Computed properties of AsSeCl (P3m1)

The starting structure is a calculated one from the Alexandria database (agm002262230).

Method
VASP relaxed the cell in HSE06+D3, with PBE PAW potentials (Cl, As, Se), a 370 eV cutoff, Gaussian smearing of 0.02 eV, 25% exact exchange screened at 0.2 1/Å, and energies, forces and stresses corrected to twice the k-points along each axis by r2SCAN's change. A copy was also relaxed with r2SCAN+D3(BJ) (our DFT code) and the machine-learned potential PET-MAD-S 1.6+D3(BJ).

Computing times, on virtual CPUs of a shared AMD EPYC server
Method | k-points | One run
HSE06+D3 (VASP) | 5×5×3 | not given
r2SCAN+D3(BJ) (our DFT code) | 9×9×5 | 24 s on 1 CPU
GLLB-SC (GPAW) | 9×9×5 | not given
DSH (VASP) | 5×5×3 | not given
PET-MAD-S 1.6+D3(BJ) | n/a | under 1 s on 1 CPU
One run is the wall time to compute the 3-atom cell from scratch, at fixed geometry with those k-points, plus any analysis of its bands, orbitals and charges, which differs between methods. One run of DSH (VASP) leaves out the run for its permittivity. Semilocal runs correct the energies, forces and stresses of HSE06+D3 (VASP) for a coarse k-mesh, and a single run's time leaves them out.

HSE06+D3 (VASP): In tests on layered crystals, this functional mostly had a layer's own lattice within 1%, but put the layers 2 to 3% too far apart. The HSE06+D3 k-mesh is coarse, which can put its gap about 0.05 eV off.

Structure
{"space_group": "P3m1 (No. 156)", "abc_angstrom": [3.695, 3.695, 6.163], "angles": [90, 90, 120], "sites": [["Cl", "1c", 0.6667, 0.3333, 0.735], ["As", "1a", 0, 0, 0.002], ["Se", "1b", 0.3333, 0.6667, 0.2348]]}

As has 3 Cl at 2.69 and 3 Se at 2.57 Å.

Stability
At 0 K, HSE06+D3 finds no imaginary vibration at the zone centre.

Properties
Property | Method and value
Band gap (eV) | HSE06+D3 gives 1.77, r2SCAN+D3(BJ) gives 1.32
Formation energy (eV/atom) | r2SCAN+D3(BJ) gives −0.435, PET-MAD-S 1.6+D3(BJ) gives −0.443
Volume per atom (Å³) | HSE06+D3 gives 24.29, r2SCAN+D3(BJ) gives 23.95, PET-MAD-S 1.6+D3(BJ) gives 23.72
Bulk modulus (GPa) | PET-MAD-S 1.6+D3(BJ) gives 30
Harmonic-mean electron mass (m_e) | r2SCAN+D3(BJ) gives 0.298
Harmonic-mean hole mass (m_e) | r2SCAN+D3(BJ) gives 0.85